Relaxed structures: Ba3Ag2

A uniaxial stress strained Ba3Ag2 along [11-20]. Positive strain is tensile. The atoms and the rest of the lattice relaxed, so that the only stress is the imposed one.

Ba3Ag2 (R-3), relaxed in PBEsol (VASP):
{"group": "R-3", "cell": {"a": 10.319, "c": 18.991}, "sites": [["Ag", "18f", 0.0274, 0.5979, 0.0614], ["Ba", "3b", 0, 0, 0.5], ["Ba", "6c", 0, 0, 0.2931], ["Ba", "18f", 0.0205, 0.2613, 0.094]]}

Ba3Ag2 (R-3), -2% uniaxial strain along [11-20], relaxed in PBEsol (VASP):
{"group": "P-1", "cell": {"a": 8.646, "b": 8.65, "c": 8.768, "alpha": 72.61, "beta": 72.63, "gamma": 71.56}, "sites": [["Ag", "2i", 0.0865, 0.6354, 0.4626], ["Ag", "2i", 0.3652, 0.5378, 0.9122], ["Ag", "2i", 0.4631, 0.0907, 0.6308], ["Ba", "1h", 0.5, 0.5, 0.5], ["Ba", "2i", 0.113, 0.3366, 0.834], ["Ba", "2i", 0.1647, 0.8909, 0.6652], ["Ba", "2i", 0.2954, 0.294, 0.292], ["Ba", "2i", 0.3352, 0.834, 0.1142]]}

Ba3Ag2 (R-3), -1% uniaxial strain along [11-20], relaxed in PBEsol (VASP):
{"group": "P-1", "cell": {"a": 8.67, "b": 8.672, "c": 8.728, "alpha": 72.71, "beta": 72.72, "gamma": 72.18}, "sites": [["Ag", "2i", 0.0876, 0.6337, 0.4631], ["Ag", "2i", 0.3668, 0.5371, 0.9117], ["Ag", "2i", 0.4633, 0.0897, 0.6314], ["Ba", "1h", 0.5, 0.5, 0.5], ["Ba", "2i", 0.1138, 0.3358, 0.8333], ["Ba", "2i", 0.166, 0.8882, 0.6652], ["Ba", "2i", 0.2943, 0.2935, 0.2926], ["Ba", "2i", 0.3349, 0.8334, 0.1143]]}

Ba3Ag2 (R-3), +1% uniaxial strain along [11-20], relaxed in PBEsol (VASP):
{"group": "P-1", "cell": {"a": 8.661, "b": 8.714, "c": 8.716, "alpha": 73.45, "beta": 72.92, "gamma": 72.92}, "sites": [["Ag", "2i", 0.0893, 0.4641, 0.6305], ["Ag", "2i", 0.3677, 0.9121, 0.5364], ["Ag", "2i", 0.4639, 0.6298, 0.0901], ["Ba", "1h", 0.5, 0.5, 0.5], ["Ba", "2i", 0.1146, 0.8318, 0.3349], ["Ba", "2i", 0.168, 0.6661, 0.8848], ["Ba", "2i", 0.2936, 0.2927, 0.2919], ["Ba", "2i", 0.335, 0.1172, 0.8311]]}

Ba3Ag2 (R-3), +2% uniaxial strain along [11-20], relaxed in PBEsol (VASP):
{"group": "P-1", "cell": {"a": 8.631, "b": 8.734, "c": 8.741, "alpha": 74.07, "beta": 73.02, "gamma": 73.02}, "sites": [["Ag", "2i", 0.0897, 0.4646, 0.6291], ["Ag", "2i", 0.3674, 0.9128, 0.5363], ["Ag", "2i", 0.4643, 0.6279, 0.0914], ["Ba", "1h", 0.5, 0.5, 0.5], ["Ba", "2i", 0.1148, 0.8311, 0.335], ["Ba", "2i", 0.1685, 0.6669, 0.8841], ["Ba", "2i", 0.294, 0.2923, 0.2906], ["Ba", "2i", 0.3352, 0.1199, 0.8296]]}

Ba3Ag2 (R-3), +2% uniaxial strain along [11-20], other dimensions held, relaxed in PBEsol (VASP):
{"group": "P-1", "cell": {"a": 8.693, "b": 8.755, "c": 8.755, "alpha": 73.9, "beta": 72.94, "gamma": 72.94}, "sites": [["Ag", "2i", 0.0897, 0.465, 0.6286], ["Ag", "2i", 0.3688, 0.9122, 0.5361], ["Ag", "2i", 0.4646, 0.6273, 0.0914], ["Ba", "1h", 0.5, 0.5, 0.5], ["Ba", "2i", 0.1161, 0.8299, 0.3353], ["Ba", "2i", 0.1695, 0.6666, 0.8834], ["Ba", "2i", 0.2939, 0.2924, 0.2911], ["Ba", "2i", 0.3351, 0.1205, 0.8288]]}
